Computed properties of Zr4AuInN2 (P-6m2)

This crystal was derived from Zr4AuGaN2 (P-6m2) by replacing Ga by In.

Our DFT code relaxed the cell in r2SCAN, with our DFT code's soft PAW datasets, plane waves to 500 eV, Gaussian smearing of 0.1 eV. A copy was also relaxed with the hybrid HSE06 (our DFT code) and PBEsol (our DFT code).

Computing times, on virtual CPUs of a shared AMD EPYC server
Method | k-points | One run
r2SCAN (our DFT code) | 14×14×3 | 79 s on 1 CPU
PBEsol (our DFT code) | 14×14×3 | 55 s on 1 CPU
MS-B86bl (VASP) | 14×14×3 | not given
r2SCAN+SOC (our DFT code) | 14×14×3 | 96 s on 2 CPUs
HSE06 (our DFT code) | 11×11×3 | 63 s on 6 CPUs
One run is the wall time to compute the 8-atom cell from scratch, at fixed geometry with those k-points, plus any analysis of its bands, orbitals and charges, which differs between methods.

The resistivity is only the part that phonons cause in a perfect, ordered crystal, by the Boltzmann equation with harmonic phonons and no thermal expansion. In tests, half of 74 compounds measured 1.1 to 2 times r2SCAN's value, or 1.2 to 2.1 times PBEsol's, in part from their defects. A quarter measured more, carbides often several times as much, and a few about a third less than was computed. Spin-orbit coupling is left out, and can matter with Au: in tests with Ta, W, Re, Ir and Pt, leaving it out put the resistivity 4 to 36% low. The mean over directions is the inverse of the mean conductivity, and is near a polycrystal's value. HSE06 tends to make a metal's bands too wide and its moments too large, so a GGA is often nearer to measurement.

Property | Method and value
Formation energy (eV/atom) | r2SCAN gives −1.225, HSE06 gives −1.181, PBEsol gives −1.211
Volume per atom (Å³) | r2SCAN gives 17.01, HSE06 gives 16.85, PBEsol gives 16.57
Resistivity from phonons at 300 K (mean over directions), in μΩ cm | r2SCAN gives 40.8, PBEsol gives 52.5
Bulk modulus (GPa) | PBEsol gives 158

It has no band gap in r2SCAN, and the states at the Fermi level are mainly Zr d. It has none in HSE06 either.

At 0 K, r2SCAN finds no imaginary vibration in a supercell of 400 atoms.

The crystal is hexagonal (P-6m2). Its primitive cell in extended XYZ format, in Å:
8
Lattice="3.307 0 0 -1.6535 2.864 0 0 0 14.364" pbc="T T T"
N 1.654 0.955 3.464
N 1.654 0.955 10.9
In 0 1.909 7.182
Zr 0 0 4.713
Zr 0 0 9.651
Zr 0 1.909 2.234
Zr 0 1.909 12.131
Au 0 0 0